Computed properties of Ca4PSbO (I4mm)

The starting structure is that of Ca4Sb2O (I4/mmm), with half of the Sb replaced by P in one ordered arrangement.

We optimised the atoms and lattice with plane-wave PBEsol in VASP, keeping the symmetry. We then ran the hybrid HSEsol (VASP) and r2SCAN (VASP) on the result. For comparison we relaxed it with the machine-learned potential MACE-MPA-0.

Computing times, on virtual CPUs of a shared server
Method | k-points | One run
PBEsol (VASP) | 5×5×5 | 1.8 min on 1 CPU
r2SCAN (VASP) | 5×5×5 | 8.9 min on 1 CPU
HSEsol (VASP) | 3×3×3 | 4.5 min on 4 CPUs
MACE-MPA-0 | n/a | under 1 s on 1 CPU
One run is the wall time to compute the 7-atom cell from scratch, at fixed geometry with those k-points, plus any analysis of its bands, orbitals and charges, which differs between methods.

The formation energy's elemental references include orthorhombic P.

data_Ca4PSbO
_symmetry_space_group_name_H-M 'I4mm'
_symmetry_Int_Tables_number 107
_cell_length_a 4.534
_cell_length_b 4.534
_cell_length_c 15.887
_cell_angle_alpha 90
_cell_angle_beta 90
_cell_angle_gamma 90
loop_
_atom_site_label
_atom_site_fract_x
_atom_site_fract_y
_atom_site_fract_z
O1 0 0 0.5187
P1 0 0 0.1324
Ca1 0 0 0.313
Ca2 0 0 0.6637
Ca3 0 0.5 0.0061
Sb1 0 0 0.86

Property | Method and value
Band gap (eV) | PBEsol gives 1.06, HSEsol gives 1.86, r2SCAN gives 1.49
Formation energy (eV/atom) | PBEsol gives −1.700, MACE-MPA-0 gives −1.692
Volume per atom (Å³) | PBEsol gives 23.33, MACE-MPA-0 gives 24.51
Bulk modulus (GPa) | PBEsol gives 55, MACE-MPA-0 gives 47
Harmonic-mean electron mass (m_e) | PBEsol gives 0.239, r2SCAN gives 0.270
Harmonic-mean hole mass (m_e) | PBEsol gives 0.33, r2SCAN gives 0.37
Shear modulus (GPa) | PBEsol gives 38, MACE-MPA-0 gives 34
Highest TO phonon at Γ (cm⁻¹) | PBEsol gives 397, MACE-MPA-0 gives 375

In PBEsol the gap is indirect; the valence edge is mainly Sb p and P p; the conduction edge is mainly Ca d.

At 0 K, PBEsol finds no imaginary vibration at the zone centre.